Relaxed structures: BaZnAlSi2

One point defect at a time was put into BaZnAlSi2: Al vacancy; Si vacancy; Ba vacancy. The perfect cell has 25 atoms. Its lattice was held, and the atoms relaxed.

A neutral Al vacancy in BaZnAlSi2 (I-4m2), 25-atom cell, relaxed in r2SCAN:
{"group": "I-4", "cell": {"a": 10.116, "c": 10.231}, "sites": [["Al", "8g", 0.0915, 0.705, 0.4978], ["Ba", "2c", 0, 0.5, 0.25], ["Ba", "8g", 0.0945, 0.1899, 0.7674], ["Si", "4f", 0, 0.5, 0.629], ["Si", "8g", 0.1057, 0.2007, 0.3695], ["Si", "8g", 0.1072, 0.2126, 0.1274], ["Zn", "2b", 0, 0, 0.5], ["Zn", "8g", 0.1015, 0.7018, 0.996]]}

A neutral Al vacancy in BaZnAlSi2 (I-4m2), 25-atom cell, relaxed in PBEsol:
{"group": "I-4", "cell": {"a": 9.949, "c": 10.235}, "sites": [["Al", "8g", 0.0923, 0.704, 0.4973], ["Ba", "2c", 0, 0.5, 0.25], ["Ba", "8g", 0.0954, 0.1923, 0.7645], ["Si", "4f", 0, 0.5, 0.6291], ["Si", "8g", 0.1045, 0.2086, 0.1266], ["Si", "8g", 0.1055, 0.2, 0.3678], ["Zn", "2b", 0, 0, 0.5], ["Zn", "8g", 0.1014, 0.7016, 0.9973]]}

A neutral Al vacancy in BaZnAlSi2 (I-4m2), 25-atom cell, relaxed in r2SCAN+SOC:
{"group": "I-4", "cell": {"a": 10.124, "c": 10.212}, "sites": [["Al", "8g", 0.0915, 0.2051, 0.2478], ["Ba", "2a", 0, 0, 0], ["Ba", "8g", 0.0944, 0.6898, 0.5176], ["Si", "4e", 0, 0, 0.379], ["Si", "8g", 0.1055, 0.7007, 0.1194], ["Si", "8g", 0.1072, 0.7127, 0.8773], ["Zn", "2c", 0, 0.5, 0.25], ["Zn", "8g", 0.1016, 0.2018, 0.7459]]}

A neutral Si vacancy in BaZnAlSi2 (I-4m2), 25-atom cell, relaxed in r2SCAN:
24
Lattice="2.262 -6.786 -5.1154 6.786 2.262 -5.1154 6.786 2.262 5.1154" pbc="T T T"
Al 9.048 -2.262 -7.708
Zn 6.821 -4.534 -7.606
Si 9.098 -4.478 -6.333
Ba 11.339 -2.278 -5.054
Ba 6.757 -2.246 -5.054
Si 4.472 -4.482 -3.948
Si 13.624 -0.042 -3.948
Si 9.062 0.033 -3.817
Si 4.524 0 -3.742
Zn 9.015 2.376 -2.651
Al 6.66 -4.611 -2.563
Zn 9.048 -2.262 -2.562
Al 11.436 0.087 -2.563
Zn 4.489 -2.252 -2.49
Al 6.732 0.041 -2.489
Si 6.803 -2.292 -1.294
Si 11.293 -2.232 -1.294
Si 2.212 -2.308 -1.218
Ba 9.115 0.086 -0.099
Ba 13.505 4.438 -0.099
Ba 4.524 0 0.01
Si 6.772 2.229 1.299
Zn 6.819 -0.114 2.465
Al 9.102 2.221 2.626

A neutral Si vacancy in BaZnAlSi2 (I-4m2), 25-atom cell, relaxed in PBEsol:
24
Lattice="2.2247 -6.6742 -5.1175 6.6742 2.2247 -5.1175 6.6742 2.2247 5.1175" pbc="T T T"
Al 8.899 -2.225 -7.708
Zn 6.705 -4.435 -7.634
Si 8.98 -4.415 -6.356
Ba 6.656 -2.236 -5.056
Ba 11.142 -2.213 -5.056
Si 4.438 -4.441 -3.937
Si 8.917 0.012 -3.861
Si 13.36 -0.008 -3.937
Si 4.449 0 -3.81
Zn 8.899 -2.225 -2.558
Zn 8.976 2.267 -2.598
Al 6.622 -4.667 -2.522
Zn 4.418 -2.239 -2.517
Al 6.652 0.011 -2.519
Al 11.176 0.217 -2.522
Si 6.685 -2.304 -1.289
Si 11.112 -2.146 -1.289
Si 2.144 -2.259 -1.239
Ba 4.449 0 -0.069
Ba 8.916 0.04 -0.027
Ba 13.331 4.409 -0.027
Si 6.656 2.212 1.257
Zn 6.597 -0.042 2.519
Al 8.921 2.213 2.598

A neutral Si vacancy in BaZnAlSi2 (I-4m2), 25-atom cell, relaxed in r2SCAN+SOC:
24
Lattice="2.2638 -6.7914 -5.1061 6.7914 2.2638 -5.1061 6.7914 2.2638 5.1061" pbc="T T T"
Al 9.055 -2.264 -7.694
Zn 6.83 -4.538 -7.592
Si 9.102 -4.482 -6.317
Ba 11.343 -2.278 -5.036
Ba 6.767 -2.25 -5.036
Si 4.468 -4.479 -3.946
Si 13.642 -0.048 -3.946
Si 9.07 0.04 -3.803
Si 4.528 0 -3.74
Al 6.647 -4.616 -2.556
Zn 9.055 -2.264 -2.557
Al 11.464 0.089 -2.556
Zn 9.016 2.393 -2.646
Zn 4.489 -2.253 -2.486
Al 6.732 0.045 -2.485
Si 6.807 -2.294 -1.297
Si 11.303 -2.234 -1.297
Si 2.217 -2.309 -1.211
Ba 9.125 0.091 -0.11
Ba 13.513 4.437 -0.11
Ba 4.528 0 0.015
Si 6.776 2.224 1.303
Zn 6.83 -0.129 2.46
Al 9.114 2.219 2.621

A neutral Ba vacancy in BaZnAlSi2 (I-4m2), 25-atom cell, relaxed in r2SCAN:
{"group": "I-4", "cell": {"a": 10.116, "c": 10.231}, "sites": [["Al", "2d", 0, 0.5, 0.75], ["Al", "8g", 0.0947, 0.1909, 0.2405], ["Ba", "8g", 0.0993, 0.7004, 0.4988], ["Si", "4e", 0, 0, 0.3794], ["Si", "8g", 0.101, 0.7007, 0.8793], ["Si", "8g", 0.1029, 0.7006, 0.1227], ["Zn", "2c", 0, 0.5, 0.25], ["Zn", "8g", 0.0951, 0.1935, 0.7593]]}

A neutral Ba vacancy in BaZnAlSi2 (I-4m2), 25-atom cell, relaxed in PBEsol:
{"group": "I-4", "cell": {"a": 9.949, "c": 10.235}, "sites": [["Al", "2d", 0, 0.5, 0.75], ["Al", "8g", 0.0955, 0.1932, 0.2424], ["Ba", "8g", 0.099, 0.6999, 0.499], ["Si", "4e", 0, 0, 0.3808], ["Si", "8g", 0.1016, 0.7004, 0.8799], ["Si", "8g", 0.1035, 0.7003, 0.1223], ["Zn", "2c", 0, 0.5, 0.25], ["Zn", "8g", 0.0958, 0.1955, 0.7566]]}

A neutral Ba vacancy in BaZnAlSi2 (I-4m2), 25-atom cell, relaxed in r2SCAN+SOC:
{"group": "I-4", "cell": {"a": 10.124, "c": 10.212}, "sites": [["Al", "2c", 0, 0.5, 0.25], ["Al", "8g", 0.0946, 0.1908, 0.7404], ["Ba", "8g", 0.0993, 0.7005, 0.9988], ["Si", "4e", 0, 0, 0.1207], ["Si", "8g", 0.101, 0.7006, 0.3793], ["Si", "8g", 0.1029, 0.7005, 0.6227], ["Zn", "2d", 0, 0.5, 0.75], ["Zn", "8g", 0.0951, 0.1933, 0.2595]]}
